Relaxed structures: TiNiCo6

The Ni and Ti atoms of TiNiCo6 were arranged in different patterns on the sites that they share. All patterns used one cell of 16 atoms with 4 of these sites, and the atoms and the lattice relaxed.

TiNiCo6 (I4/mmm), spin-polarized, relaxed in PBEsol (VASP):
{"group": "I4/mmm", "cell": {"a": 4.959, "c": 7.016}, "sites": [["Co", "4c", 0, 0.5, 0], ["Co", "8f", 0.25, 0.25, 0.25], ["Ni", "2a", 0, 0, 0], ["Ti", "2b", 0, 0, 0.5]]}

TiNiCo6 (P4/mmm), P4/mmm order with 67% unlike pairs, spin-polarized, relaxed in PBEsol (VASP):
{"group": "P4/mmm", "cell": {"a": 4.972, "c": 3.498}, "sites": [["Co", "2f", 0, 0.5, 0], ["Co", "4k", 0.2398, 0.2398, 0.5], ["Ni", "1a", 0, 0, 0], ["Ti", "1c", 0.5, 0.5, 0]]}

TiNiCo6 (P4/mmm), P4/mmm order with 33% unlike pairs, spin-polarized, relaxed in PBEsol (VASP):
{"group": "P4/mmm", "cell": {"a": 3.485, "c": 7.133}, "sites": [["Co", "1c", 0.5, 0.5, 0], ["Co", "1d", 0.5, 0.5, 0.5], ["Co", "4i", 0, 0.5, 0.238], ["Ni", "1a", 0, 0, 0], ["Ti", "1b", 0, 0, 0.5]]}
